PtPdCdIn (Pmmm)

PtPdCdIn was built from PtPdAgIn (Pmmm) by replacing Ag by Cd.

How was it computed?
Structure relaxed by r2SCAN in the program VASP. Also run on that structure: RPA@r2SCAN (VASP). Relaxed separately: PBEsol (GPAW) and the machine-learned potential PET-OMAD-S.

Computing times, on virtual CPUs of a shared Intel Xeon server
Method | k-points | One run
r2SCAN (VASP) | 10×9×9 | not given
PBEsol (GPAW) | 10×9×9 | 3.2 min on 2 CPUs
r2SCAN+rVV10 (VASP) | 10×9×9 | not given
RPA@r2SCAN (VASP) | n/a | not given
PET-OMAD-S | n/a | under 1 s on 1 CPU
One run is the wall time to compute the 4-atom cell from scratch, at fixed geometry with those k-points, plus any analysis of its bands, orbitals and charges, which differs between methods. The RPA's time for a cell covers about twenty starts of its program, on the primitive cell and several k-meshes, which count as one run.

In a related crystal, the mean Fermi velocity still moved on a denser k-mesh. The RPA's numerical error is about 5 meV per atom in a crystal with a clear gap and 15 in one without, or at times three times that, so it doesn't resolve smaller differences. The Fermi velocity is from interpolated bands, which at times puts it 10 to 20% too low. The density of states is a broadened average over interpolated bands, and can be 20% or more from the value at the Fermi level itself.

Where are the atoms?
The crystal is orthorhombic (Pmmm). Its primitive cell in fractional coordinates:
a, b, c = 3.588, 4.373, 4.426 Å; α, β, γ = 90°, 90°, 90°
Pd 0 0 0
Cd 0.5 0.5 0
In 0.5 0 0.5
Pt 0 0.5 0.5

What does the calculation predict?
Formation energy (eV/atom): r2SCAN gives −0.482, PBEsol gives −0.447, RPA@r2SCAN gives −0.519, PET-OMAD-S gives −0.426
Volume per atom (Å³): r2SCAN gives 17.36, PBEsol gives 16.86, PET-OMAD-S gives 16.88
Bulk modulus (GPa): PET-OMAD-S gives 140
Density of states at E_F (states/eV per atom): r2SCAN gives 0.37, PBEsol gives 0.40
Mean Fermi velocity (10⁵ m/s): r2SCAN gives 8.3, PBEsol gives 7.6

It has no band gap in r2SCAN, and the states at the Fermi level are mainly Pt d and Pd d.

What is known of its stability?
At 0 K, PET-OMAD-S finds no imaginary vibration in a supercell of 32 atoms.